Relaxed structures: Rb3TcO4

A uniaxial stress strained Rb3TcO4 along [100]. Positive strain is tensile. Indices refer to the conventional cell of the ordered crystal (I-42m). The atoms and the rest of the lattice relaxed, so that the only stress is the imposed one.

Rb3TcO4 (I-42m), -2% uniaxial strain along [100], relaxed in HSE06 (VASP):
{"group": "I222", "cell": {"a": 6.285, "b": 6.413, "c": 8.59}, "sites": [["O", "8k", 0.1899, 0.1869, 0.4302], ["Rb", "2a", 0, 0, 0], ["Rb", "4j", 0, 0.5, 0.2514], ["Tc", "2c", 0, 0, 0.5]]}

Rb3TcO4 (I-42m), -2% uniaxial strain along [100], relaxed in PBEsol (VASP):
{"group": "I222", "cell": {"a": 6.246, "b": 6.384, "c": 8.31}, "sites": [["O", "8k", 0.1939, 0.1905, 0.4336], ["Rb", "2a", 0, 0, 0], ["Rb", "4j", 0, 0.5, 0.2517], ["Tc", "2c", 0, 0, 0.5]]}

Rb3TcO4 (I-42m), -2% uniaxial strain along [100], relaxed in r2SCAN (VASP):
{"group": "I222", "cell": {"a": 6.318, "b": 6.457, "c": 8.224}, "sites": [["O", "8k", 0.1924, 0.189, 0.4331], ["Rb", "2a", 0, 0, 0], ["Rb", "4j", 0, 0.5, 0.2521], ["Tc", "2c", 0, 0, 0.5]]}

Rb3TcO4 (I-42m), -1% uniaxial strain along [100], relaxed in HSE06 (VASP):
{"group": "I222", "cell": {"a": 6.35, "b": 6.412, "c": 8.508}, "sites": [["O", "8k", 0.1883, 0.1869, 0.4298], ["Rb", "2a", 0, 0, 0], ["Rb", "4j", 0, 0.5, 0.2506], ["Tc", "2c", 0, 0, 0.5]]}

Rb3TcO4 (I-42m), -1% uniaxial strain along [100], relaxed in PBEsol (VASP):
{"group": "I222", "cell": {"a": 6.31, "b": 6.378, "c": 8.236}, "sites": [["O", "8k", 0.1923, 0.1907, 0.4334], ["Rb", "2a", 0, 0, 0], ["Rb", "4j", 0, 0.5, 0.2509], ["Tc", "2c", 0, 0, 0.5]]}

Rb3TcO4 (I-42m), -1% uniaxial strain along [100], relaxed in r2SCAN (VASP):
{"group": "I222", "cell": {"a": 6.382, "b": 6.451, "c": 8.153}, "sites": [["O", "8k", 0.1908, 0.1892, 0.4327], ["Rb", "2a", 0, 0, 0], ["Rb", "4j", 0, 0.5, 0.251], ["Tc", "2c", 0, 0, 0.5]]}

Rb3TcO4 (I-42m), +1% uniaxial strain along [100], relaxed in HSE06 (VASP):
{"group": "I222", "cell": {"a": 6.417, "b": 6.478, "c": 8.341}, "sites": [["O", "8k", 0.1866, 0.1852, 0.5713], ["Rb", "2a", 0, 0, 0], ["Rb", "4j", 0, 0.5, 0.2506], ["Tc", "2c", 0, 0, 0.5]]}

Rb3TcO4 (I-42m), +1% uniaxial strain along [100], relaxed in PBEsol (VASP):
{"group": "I222", "cell": {"a": 6.37, "b": 6.437, "c": 8.097}, "sites": [["O", "8k", 0.1908, 0.1892, 0.5674], ["Rb", "2a", 0, 0, 0], ["Rb", "4j", 0, 0.5, 0.2508], ["Tc", "2c", 0, 0, 0.5]]}

Rb3TcO4 (I-42m), +1% uniaxial strain along [100], relaxed in r2SCAN (VASP):
{"group": "I222", "cell": {"a": 6.444, "b": 6.511, "c": 8.017}, "sites": [["O", "8k", 0.1891, 0.1875, 0.5684], ["Rb", "2a", 0, 0, 0], ["Rb", "4j", 0, 0.5, 0.251], ["Tc", "2c", 0, 0, 0.5]]}

Rb3TcO4 (I-42m), +2% uniaxial strain along [100], relaxed in HSE06 (VASP):
{"group": "I222", "cell": {"a": 6.422, "b": 6.542, "c": 8.261}, "sites": [["O", "8k", 0.1863, 0.1836, 0.5721], ["Rb", "2a", 0, 0, 0], ["Rb", "4j", 0, 0.5, 0.2513], ["Tc", "2c", 0, 0, 0.5]]}

Rb3TcO4 (I-42m), +2% uniaxial strain along [100], relaxed in PBEsol (VASP):
{"group": "I222", "cell": {"a": 6.368, "b": 6.501, "c": 8.029}, "sites": [["O", "8k", 0.1907, 0.1876, 0.5679], ["Rb", "2a", 0, 0, 0], ["Rb", "4j", 0, 0.5, 0.2516], ["Tc", "2c", 0, 0, 0.5]]}

Rb3TcO4 (I-42m), +2% uniaxial strain along [100], relaxed in r2SCAN (VASP):
{"group": "I222", "cell": {"a": 6.443, "b": 6.576, "c": 7.952}, "sites": [["O", "8k", 0.189, 0.1859, 0.5691], ["Rb", "2a", 0, 0, 0], ["Rb", "4j", 0, 0.5, 0.252], ["Tc", "2c", 0, 0, 0.5]]}

Rb3TcO4 (I-42m), +2% uniaxial strain along [100], other dimensions held, relaxed in HSE06 (VASP):
{"group": "I222", "cell": {"a": 6.414, "b": 6.542, "c": 8.425}, "sites": [["O", "8k", 0.1863, 0.1834, 0.5716], ["Rb", "2a", 0, 0, 0], ["Rb", "4j", 0, 0.5, 0.2511], ["Tc", "2c", 0, 0, 0.5]]}

Rb3TcO4 (I-42m), +2% uniaxial strain along [100], other dimensions held, relaxed in PBEsol (VASP):
{"group": "I222", "cell": {"a": 6.374, "b": 6.501, "c": 8.165}, "sites": [["O", "8k", 0.1903, 0.1874, 0.5678], ["Rb", "2a", 0, 0, 0], ["Rb", "4j", 0, 0.5, 0.2513], ["Tc", "2c", 0, 0, 0.5]]}

Rb3TcO4 (I-42m), +2% uniaxial strain along [100], other dimensions held, relaxed in r2SCAN (VASP):
{"group": "I222", "cell": {"a": 6.447, "b": 6.576, "c": 8.086}, "sites": [["O", "8k", 0.1887, 0.1858, 0.5689], ["Rb", "2a", 0, 0, 0], ["Rb", "4j", 0, 0.5, 0.2516], ["Tc", "2c", 0, 0, 0.5]]}
